Relaxed structures: YCuBC

In YCuBC, every Cu atom was replaced by Zn or Rh. Each began in the structure of YCuBC, and the atoms and the lattice relaxed within its symmetry.

YCuBC (P4/nmm), relaxed in optB88-vdW (VASP):
{"group": "P4/nmm", "origin": 2, "cell": {"a": 3.586, "c": 7.898}, "sites": [["B", "2c", 0.25, 0.25, 0.1722], ["C", "2c", 0.25, 0.25, 0.3556], ["Cu", "2a", 0.25, 0.75, 0], ["Y", "2c", 0.25, 0.25, 0.661]]}

YCuBC (P4/nmm), relaxed in SOGGA11 (VASP):
{"group": "P4/nmm", "origin": 2, "cell": {"a": 3.611, "c": 8.076}, "sites": [["B", "2c", 0.25, 0.25, 0.1761], ["C", "2c", 0.25, 0.25, 0.3552], ["Cu", "2a", 0.25, 0.75, 0], ["Y", "2c", 0.25, 0.25, 0.6542]]}

YCuBC (P4/nmm), relaxed in r2SCAN+SOC (our DFT code):
{"group": "P4/nmm", "origin": 2, "cell": {"a": 3.573, "c": 7.893}, "sites": [["B", "2c", 0.25, 0.25, 0.1706], ["C", "2c", 0.25, 0.25, 0.3544], ["Cu", "2a", 0.25, 0.75, 0], ["Y", "2c", 0.25, 0.25, 0.6613]]}

YCuBC (P4/nmm), relaxed in HSE06 (our DFT code):
{"group": "P4/nmm", "origin": 2, "cell": {"a": 3.581, "c": 7.912}, "sites": [["B", "2c", 0.25, 0.25, 0.1745], ["C", "2c", 0.25, 0.25, 0.356], ["Cu", "2a", 0.25, 0.75, 0], ["Y", "2c", 0.25, 0.25, 0.6604]]}

YZnBC (P4/nmm), relaxed in PBEsol (our DFT code):
{"group": "P4/nmm", "origin": 2, "cell": {"a": 3.58, "c": 8.022}, "sites": [["B", "2c", 0.25, 0.25, 0.1786], ["C", "2c", 0.25, 0.25, 0.3621], ["Y", "2c", 0.25, 0.25, 0.6567], ["Zn", "2a", 0.25, 0.75, 0]]}

YZnBC (P4/nmm), relaxed in r2SCAN+SOC (our DFT code):
{"group": "P4/nmm", "origin": 2, "cell": {"a": 3.616, "c": 8.095}, "sites": [["B", "2c", 0.25, 0.25, 0.1793], ["C", "2c", 0.25, 0.25, 0.3605], ["Y", "2c", 0.25, 0.25, 0.6556], ["Zn", "2a", 0.25, 0.75, 0]]}

YZnBC (P4/nmm), relaxed in HSE06 (our DFT code):
{"group": "P4/nmm", "origin": 2, "cell": {"a": 3.621, "c": 8.112}, "sites": [["B", "2c", 0.25, 0.25, 0.182], ["C", "2c", 0.25, 0.25, 0.3617], ["Y", "2c", 0.25, 0.25, 0.6542], ["Zn", "2a", 0.25, 0.75, 0]]}

YRhBC (P4/nmm), relaxed in optB88-vdW (VASP):
{"group": "P4/nmm", "origin": 2, "cell": {"a": 3.708, "c": 7.76}, "sites": [["B", "2c", 0.25, 0.25, 0.1615], ["C", "2c", 0.25, 0.25, 0.3531], ["Rh", "2a", 0.25, 0.75, 0], ["Y", "2c", 0.25, 0.25, 0.6622]]}

YRhBC (P4/nmm), relaxed in SOGGA11 (VASP):
{"group": "P4/nmm", "origin": 2, "cell": {"a": 3.697, "c": 7.828}, "sites": [["B", "2c", 0.25, 0.25, 0.1584], ["C", "2c", 0.25, 0.25, 0.3495], ["Rh", "2a", 0.25, 0.75, 0], ["Y", "2c", 0.25, 0.25, 0.6569]]}

YRhBC (P4/nmm), relaxed in r2SCAN+SOC (our DFT code):
{"group": "P4/nmm", "origin": 2, "cell": {"a": 3.695, "c": 7.752}, "sites": [["B", "2c", 0.25, 0.25, 0.1594], ["C", "2c", 0.25, 0.25, 0.3517], ["Rh", "2a", 0.25, 0.75, 0], ["Y", "2c", 0.25, 0.25, 0.6621]]}
